Computed properties of MgCd4STe4 (I-4m2)

MgCd4STe4 was derived from MgHg4STe4 (I-4m2; itself made from MgHg4Te5 by substitution) by replacing Hg by Cd.

How was it computed?
We optimised the atoms and lattice with plane-wave PBEsol in VASP, keeping the symmetry. We then ran the hybrid HSE06 (VASP) on the result. For comparison we relaxed it with the machine-learned potential SevenNet-l3i5.

Computing times, on virtual CPUs of a shared Intel Xeon server
Method | k-points | One run
PBEsol (VASP) | 6×6×6 | 3.4 min on 1 CPU
r2SCAN (VASP) | 6×6×6 | 2.4 min on 4 CPUs
HSE06 (VASP) | 3×3×3 | 2.2 min on 16 CPUs
B3PW91 (VASP) | 3×3×3 | 2.1 min on 16 CPUs
SevenNet-l3i5 | n/a | under 1 s on 1 CPU
One run is the wall time to compute the 10-atom cell from scratch, at fixed geometry with those k-points, plus any analysis of its bands, orbitals and charges, which differs between methods.

Spin-orbit coupling is left out of the properties listed below, though the crystal holds Te. The formation energy's elemental references include the S8 molecule.

What does the calculation predict?
Property | Method and value
Band gap (eV) | PBEsol gives 0.87, HSE06 gives 1.84
Formation energy (eV/atom) | PBEsol gives −0.495, SevenNet-l3i5 gives −0.574
Volume per atom (Å³) | PBEsol gives 31.97, SevenNet-l3i5 gives 33.75
Bulk modulus (GPa) | PBEsol gives 43, SevenNet-l3i5 gives 37
Harmonic-mean electron mass (m_e) | PBEsol gives 0.090
Harmonic-mean hole mass (m_e) | PBEsol gives 0.21

In PBEsol the gap is direct; the valence edge is mainly Te p.

What is known of its stability?
At 0 K, PBEsol finds no imaginary vibration at the zone centre.

Where are the atoms?
data_MgCd4STe4
_symmetry_space_group_name_H-M 'I-4m2'
_symmetry_Int_Tables_number 119
_cell_length_a 4.505
_cell_length_b 4.505
_cell_length_c 31.514
_cell_angle_alpha 90
_cell_angle_beta 90
_cell_angle_gamma 90
loop_
_atom_site_label
_atom_site_fract_x
_atom_site_fract_y
_atom_site_fract_z
Mg1 0 0 0.5
S1 0 0.5 0.25
Te1 0.5 0 0.157
Te2 0 0.5 0.0515
Cd1 0 0 0.1045
Cd2 0 0 0.2905

Mg has 4 Te at 2.78 Å.